Relaxed structures: SrHfIr2Al

Films of SrHfIr2Al with (100) faces were cut to different thicknesses. Each has the bulk's composition, and bare surfaces. The in-plane lattice was held at the bulk's, and all atoms relaxed.

The (100) surface of SrHfIr2Al (I-4m2), 4.2 Å film, relaxed in r2SCAN:
10
Lattice="4.2679 0 0 0 11.3907 0 0 0 15.1212" pbc="T T F"
Sr 2.134 5.492 6.199
Hf 0 8.81 6.329
Al 0 2.554 6.809
Ir 2.134 10.236 6.92
Ir 2.134 1.384 7.011
Ir 0 7.079 8.11
Ir 0 4.541 8.201
Al 2.134 8.25 8.312
Hf 2.134 3.115 8.792
Sr 0 11.188 8.922

The (100) surface of SrHfIr2Al (I-4m2), 4.2 Å film, relaxed in PBEsol:
10
Lattice="4.2424 0 0 0 11.3101 0 0 0 15.1212" pbc="T T F"
Sr 2.121 5.468 6.266
Hf 0 8.729 6.331
Al 0 2.551 6.777
Ir 2.121 10.155 6.898
Ir 2.121 1.372 6.983
Ir 0 7.027 8.138
Ir 0 4.5 8.224
Al 2.121 8.206 8.345
Hf 2.121 3.074 8.79
Sr 0 11.123 8.856

The (100) surface of SrHfIr2Al (I-4m2), 8.5 Å film, relaxed in r2SCAN:
20
Lattice="4.2679 0 0 0 11.3907 0 0 0 19.3635" pbc="T T F"
Sr 2.134 5.57 6.456
Hf 0 8.737 6.462
Ir 2.134 1.384 6.591
Al 0 2.63 6.649
Ir 2.134 10.184 6.7
Ir 0 7.047 8.423
Ir 0 4.365 8.502
Al 2.134 8.555 8.568
Sr 0 0 8.714
Hf 2.134 2.785 8.683
Sr 2.134 5.695 10.65
Hf 0 8.48 10.681
Al 0 2.86 10.795
Ir 2.134 1.351 10.94
Ir 2.134 10.061 10.862
Ir 0 4.488 12.663
Al 2.134 8.326 12.714
Ir 0 7.08 12.772
Hf 2.134 3.041 12.902
Sr 0 11.266 12.908

The (100) surface of SrHfIr2Al (I-4m2), 8.5 Å film, relaxed in PBEsol:
20
Lattice="4.2424 0 0 0 11.3101 0 0 0 19.3635" pbc="T T F"
Sr 2.121 5.542 6.516
Hf 0 8.666 6.472
Ir 2.121 1.364 6.605
Al 0 2.618 6.653
Ir 2.121 10.11 6.709
Ir 0 6.991 8.439
Ir 0 4.343 8.522
Al 2.121 8.497 8.585
Hf 2.121 2.767 8.687
Sr 0 11.308 8.705
Sr 2.121 5.653 10.659
Hf 0 8.422 10.677
Al 0 2.842 10.779
Ir 2.121 9.998 10.842
Ir 2.121 1.336 10.925
Ir 0 4.455 12.655
Al 2.121 8.273 12.71
Ir 0 7.019 12.759
Sr 0 11.197 12.847
Hf 2.121 3.011 12.892

The (100) surface of SrHfIr2Al (I-4m2), 12.7 Å film, relaxed in r2SCAN:
30
Lattice="4.2679 0 0 0 11.3907 0 0 0 23.6059" pbc="T T F"
Hf 0 8.736 6.437
Sr 2.134 5.599 6.456
Ir 2.134 1.406 6.57
Al 0 2.669 6.641
Ir 2.134 10.191 6.651
Ir 0 7.06 8.426
Ir 0 4.379 8.545
Al 2.134 8.571 8.545
Sr 0 11.38 8.64
Hf 2.134 2.794 8.664
Sr 2.134 5.678 10.67
Hf 0 8.516 10.676
Ir 2.134 1.274 10.813
Al 0 2.819 10.773
Ir 2.134 10.053 10.76
Ir 0 4.358 12.846
Ir 0 6.97 12.793
Al 2.134 8.515 12.833
Hf 2.134 2.821 12.93
Sr 0 11.373 12.935
Hf 0 8.489 14.942
Sr 2.134 5.685 14.965
Al 0 2.876 15.06
Ir 2.134 10.074 15.061
Ir 2.134 1.364 15.18
Ir 0 4.496 16.955
Ir 0 7.101 17.036
Al 2.134 8.364 16.965
Sr 0 11.295 17.149
Hf 2.134 3.041 17.169

The (100) surface of SrHfIr2Al (I-4m2), 12.7 Å film, relaxed in PBEsol:
30
Lattice="4.2424 0 0 0 11.3101 0 0 0 23.6059" pbc="T T F"
Sr 2.121 5.568 6.528
Hf 0 8.668 6.464
Ir 2.121 1.382 6.596
Al 0 2.654 6.655
Ir 2.121 10.121 6.68
Ir 0 7.002 8.451
Ir 0 4.354 8.573
Al 2.121 8.509 8.572
Hf 2.121 2.775 8.681
Sr 0 11.302 8.655
Sr 2.121 5.636 10.688
Hf 0 8.457 10.683
Ir 2.121 1.262 10.815
Al 0 2.803 10.777
Ir 2.121 9.989 10.76
Ir 0 4.334 12.845
Ir 0 6.917 12.791
Al 2.121 8.458 12.829
Hf 2.121 2.802 12.923
Sr 0 11.291 12.918
Hf 0 8.43 14.925
Al 0 2.854 15.034
Sr 2.121 5.647 14.951
Ir 2.121 10.009 15.033
Ir 2.121 1.347 15.154
Ir 0 4.466 16.926
Ir 0 7.037 17.009
Al 2.121 8.309 16.951
Hf 2.121 3.013 17.142
Sr 0 11.223 17.078

The (100) surface of SrHfIr2Al (I-4m2), 17.0 Å film, relaxed in r2SCAN:
40
Lattice="4.2679 0 0 0 11.3907 0 0 0 27.8482" pbc="T T F"
Hf 0 8.742 6.432
Ir 2.134 1.414 6.545
Sr 2.134 5.61 6.451
Al 0 2.68 6.611
Ir 2.134 10.196 6.656
Ir 0 7.072 8.427
Ir 0 4.386 8.529
Al 2.134 8.575 8.547
Sr 0 0.003 8.626
Hf 2.134 2.806 8.637
Al 0 2.844 10.749
Sr 2.134 5.69 10.666
Hf 0 8.518 10.679
Ir 2.134 1.287 10.782
Ir 2.134 10.058 10.754
Ir 0 6.982 12.821
Al 2.134 8.504 12.83
Hf 2.134 2.826 12.891
Ir 0 4.356 12.873
Sr 0 11.359 12.872
Ir 2.134 1.286 15.027
Al 0 2.808 15.018
Sr 2.134 5.664 14.977
Hf 0 8.521 14.957
Ir 2.134 10.051 14.975
Ir 0 4.362 17.094
Ir 0 6.982 17.067
Al 2.134 8.539 17.099
Hf 2.134 2.823 17.169
Sr 0 11.386 17.182
Sr 2.134 5.698 19.222
Hf 0 8.501 19.211
Al 0 2.88 19.301
Ir 2.134 10.081 19.319
Ir 2.134 1.377 19.421
Ir 0 4.501 21.192
Al 2.134 8.375 21.237
Ir 0 7.109 21.303
Hf 2.134 3.046 21.416
Sr 0 11.306 21.397

The (100) surface of SrHfIr2Al (I-4m2), 17.0 Å film, relaxed in PBEsol:
40
Lattice="4.2424 0 0 0 11.3101 0 0 0 27.8482" pbc="T T F"
Sr 2.121 5.579 6.534
Hf 0 8.676 6.472
Ir 2.121 1.392 6.585
Al 0 2.667 6.642
Ir 2.121 10.128 6.698
Ir 0 7.015 8.465
Ir 0 4.362 8.572
Al 2.121 8.515 8.587
Sr 0 0.003 8.655
Hf 2.121 2.788 8.668
Sr 2.121 5.649 10.694
Hf 0 8.457 10.701
Ir 2.121 1.271 10.797
Al 0 2.824 10.765
Ir 2.121 9.991 10.771
Ir 0 6.925 12.829
Al 2.121 8.444 12.839
Hf 2.121 2.805 12.897
Ir 0 4.33 12.88
Sr 0 11.279 12.876
Ir 2.121 1.27 15.019
Al 0 2.789 15.009
Sr 2.121 5.624 14.972
Hf 0 8.46 14.952
Ir 2.121 9.985 14.968
Hf 2.121 2.802 17.147
Ir 0 4.336 17.077
Ir 0 6.926 17.051
Al 2.121 8.479 17.083
Sr 0 11.304 17.154
Sr 2.121 5.658 19.193
Hf 0 8.443 19.18
Al 0 2.86 19.261
Ir 2.121 10.017 19.276
Ir 2.121 1.36 19.383
Ir 0 4.473 21.15
Al 2.121 8.322 21.206
Ir 0 7.047 21.263
Sr 0 11.234 21.314
Hf 2.121 3.021 21.376
